Relaxed structures: Sr2Cu2CoO2Se2

In Sr2Cu2CoO2Se2, every Cu atom was replaced by Li, Ag or Au. Each began in the structure of Sr2Cu2CoO2Se2, and the atoms and the lattice relaxed within its symmetry.

Sr2Cu2CoO2Se2 (I4/mmm), spin-polarized, relaxed in PBEsol (VASP):
{"group": "I4/mmm", "cell": {"a": 3.884, "c": 19.182}, "sites": [["Co", "2a", 0, 0, 0], ["Cu", "4d", 0, 0.5, 0.25], ["O", "4c", 0, 0.5, 0], ["Se", "4e", 0, 0, 0.1699], ["Sr", "4e", 0, 0, 0.4112]]}

Sr2Ag2CoO2Se2 (I4/mmm), spin-polarized, relaxed in PBEsol (VASP):
{"group": "I4/mmm", "cell": {"a": 3.966, "c": 19.995}, "sites": [["Ag", "4d", 0, 0.5, 0.25], ["Co", "2a", 0, 0, 0], ["O", "4c", 0, 0.5, 0], ["Se", "4e", 0, 0, 0.1547], ["Sr", "4e", 0, 0, 0.4158]]}
